ZrTi2Nb6 (Fmmm)

This crystal was modelled from TiNb2 (I4/mmm) by replacing 33.3% of the Ti by Zr in an ordered pattern.

Method
r2SCAN: meta-GGA DFT, gave the structure
HSE06: hybrid DFT, relaxed for itself
PBEsol: plane-wave DFT, relaxed for itself
PET-OMat-S: machine-learned potential, relaxed for itself

Computing times, on virtual CPUs of a shared Intel Xeon server
Method | k-points | One run
r2SCAN | 8×8×8 | 2.6 min on 1 CPU
PBEsol | 8×8×8 | 2 min on 1 CPU
r2SCAN+D3(BJ)-ATM | 8×8×8 | 98 s on 1 CPU
HSE06 | 8×8×8 | 68 s on 12 CPUs
PET-OMat-S | n/a | under 1 s on 1 CPU
One run is the wall time to compute the 9-atom cell from scratch, at fixed geometry with those k-points, plus any analysis of its bands, orbitals and charges, which differs between methods.

HSE06 tends to make a metal's bands too wide and its moments too large, so a GGA is often nearer to measurement. The density of states is a broadened average over interpolated bands, and can be 20% or more from the value at the Fermi level itself.

Structure
data_ZrTi2Nb6
_symmetry_space_group_name_H-M 'Fmmm'
_symmetry_Int_Tables_number 69
_cell_length_a 4.695
_cell_length_b 9.915
_cell_length_c 14.203
_cell_angle_alpha 90
_cell_angle_beta 90
_cell_angle_gamma 90
loop_
_atom_site_label
_atom_site_fract_x
_atom_site_fract_y
_atom_site_fract_z
Zr1 0 0 0
Ti1 0 0 0.3295
Nb1 0 0.324 0
Nb2 0 0.1755 0.1696

Stability
At 0 K, r2SCAN finds no imaginary vibration at the zone centre, though PBEsol finds almost no stiffness against one strain. In r2SCAN it is unstable against its elements.

Properties
Property | Method and value
Formation energy (eV/atom) | r2SCAN gives 0.062, HSE06 gives 0.094, PBEsol gives 0.048, PET-OMat-S gives 0.050
Volume per atom (Å³) | r2SCAN gives 18.36, HSE06 gives 18.28, PBEsol gives 17.75, PET-OMat-S gives 18.60
Bulk modulus (GPa) | PET-OMat-S gives 125
Density of states within 0.4 eV of E_F (states/eV per atom) | r2SCAN gives 1.47, HSE06 gives 1.20, PBEsol gives 1.50

It has no band gap in r2SCAN, and the states at the Fermi level are mainly Nb d and Ti d. It has none in HSE06 either.